Relaxed structures: PdPtS2

The amount of P in PdPtS2 was varied, by putting it in place of one S atom (next to 1 Pd and 3 Pt) in cells of 24 and 12 atoms. In each cell the atoms and the lattice relaxed.

PdPtS2 (Pmmm), relaxed in PBE (VASP):
{"group": "Pmmm", "cell": {"a": 3.534, "b": 6.125, "c": 10.607}, "sites": [["Pd", "1h", 0.5, 0.5, 0.5], ["Pd", "2q", 0, 0, 0.3327], ["Pt", "1a", 0, 0, 0], ["Pt", "2t", 0.5, 0.5, 0.1644], ["S", "2n", 0, 0.2494, 0.5], ["S", "4u", 0, 0.2514, 0.1655]]}

PdPtS2 (Pmmm), relaxed in SCAN (VASP):
{"group": "Pmmm", "cell": {"a": 3.473, "b": 6.089, "c": 10.437}, "sites": [["Pd", "1h", 0.5, 0.5, 0.5], ["Pd", "2q", 0, 0, 0.3322], ["Pt", "1a", 0, 0, 0], ["Pt", "2t", 0.5, 0.5, 0.1631], ["S", "2n", 0, 0.249, 0.5], ["S", "4u", 0, 0.252, 0.1645]]}

P substituting for S (next to 1 Pd and 3 Pt) in PdPtS2 (Pmmm), 8.33% P, relaxed in PBE (VASP):
24
Lattice="7.062 0 0 3.531 -6.1748 0.0085 -3.531 0.0148 -10.5452" pbc="T T T"
S 0 -4.603 -10.532
P 3.531 -4.554 -10.514
Pt 1.777 -3.083 -10.528
Pt 5.285 -3.083 -10.528
Pt 3.531 -6.114 -8.821
Pt 3.531 0.006 -8.794
S 3.531 -4.6 -7.044
S 7.062 -4.61 -7.034
Pt 1.766 -3.076 -7.039
Pt 5.296 -3.076 -7.039
S 0 -1.558 -7.032
S 3.531 -1.543 -7.035
Pd 3.531 -6.162 -5.286
Pd 7.062 -6.164 -5.264
Pd 1.766 -3.074 -3.562
Pd 5.297 -3.074 -3.562
S 3.531 -4.62 -3.524
S 7.062 -4.611 -3.505
S 0 -1.53 -3.541
S 3.531 -1.54 -3.531
Pd 0 0.002 -1.763
Pd 7.062 -6.111 -1.704
S 7.062 -1.569 -0.002
S 3.531 -1.504 -0.001

P substituting for S (next to 1 Pd and 3 Pt) in PdPtS2 (Pmmm), 16.7% P, relaxed in PBE (VASP):
12
Lattice="3.5048 0 0 0 6.2387 -0.0171 0 -0.0298 10.5034" pbc="T T T"
P 0 1.6 0.024
Pt 1.752 3.092 0.007
Pt 0 0.031 1.713
S 0 1.556 3.487
Pt 1.752 3.103 3.505
S 0 4.642 3.497
Pd 0 6.221 5.229
Pd 1.752 3.103 6.897
S 0 4.654 6.948
S 0 1.548 6.993
Pd 0 0.026 8.788
S 0 4.689 10.483

P substituting for S (next to 1 Pd and 3 Pt) in PdPtS2 (Pmmm), 16.7% P, relaxed in SCAN (VASP):
12
Lattice="3.4525 0 0 0 6.2058 -0.0156 0 -0.0276 10.3101" pbc="T T T"
P 0 1.604 0.029
Pt 1.726 3.079 0.019
S 0 4.675 -0.006
Pt 0 0.029 1.674
S 0 1.561 3.406
Pt 1.726 3.091 3.412
S 0 4.615 3.422
Pd 0 -0.012 5.142
Pd 1.726 3.087 6.788
S 0 4.629 6.821
S 0 1.538 6.873
Pd 0 0.019 8.643
